Relaxed structures: InGa3Al2N6

The amount of C in InGa3Al2N6 was varied, by putting it in place of one N atom (site 4 of 6) in cells of 36 and 12 atoms. In each cell the atoms and the lattice relaxed.

C substituting for N (site 4 of 6) in InGa3Al2N6 (P3m1), 5.56% C, spin-polarized, relaxed in PBE (VASP):
{"group": "P31m", "cell": {"a": 5.608, "c": 16.013}, "sites": [["Al", "1a", 0, 0, 0.3164], ["Al", "2b", "1/3", "2/3", 0.3198], ["Al", "3c", 0, 0.3349, 0.1639], ["C", "1a", 0, 0, 0.4384], ["Ga", "1a", 0, 0, 0.0052], ["Ga", "1a", 0, 0, 0.6768], ["Ga", "2b", "1/3", "2/3", 0.0045], ["Ga", "2b", "1/3", "2/3", 0.6783], ["Ga", "3c", 0, 0.3328, 0.8412], ["In", "3c", 0, 0.3315, 0.5003], ["N", "1a", 0, 0, 0.1291], ["N", "1a", 0, 0, 0.8004], ["N", "2b", "1/3", "2/3", 0.1279], ["N", "2b", "1/3", "2/3", 0.4395], ["N", "2b", "1/3", "2/3", 0.8015], ["N", "3c", 0, 0.3328, 0.9645], ["N", "3c", 0, 0.3357, 0.6378], ["N", "3c", 0, 0.3365, 0.2825]]}

C substituting for N (site 4 of 6) in InGa3Al2N6 (P3m1), 16.7% C, relaxed in PBE (VASP):
12
Lattice="3.2255 0 0 -1.6127 2.7933 0 0 0 16.2526" pbc="T T T"
Ga 1.613 0.931 0.067
N 1.613 0.931 2.044
Al 0 0 2.619
N 0 0 4.518
Al 1.613 0.931 5.106
C 1.613 0.931 7.117
In 0 0 8.23
N 0 0 10.427
Ga 1.613 0.931 11.074
N 1.613 0.931 13.048
Ga 0 0 13.696
N 0 0 15.668
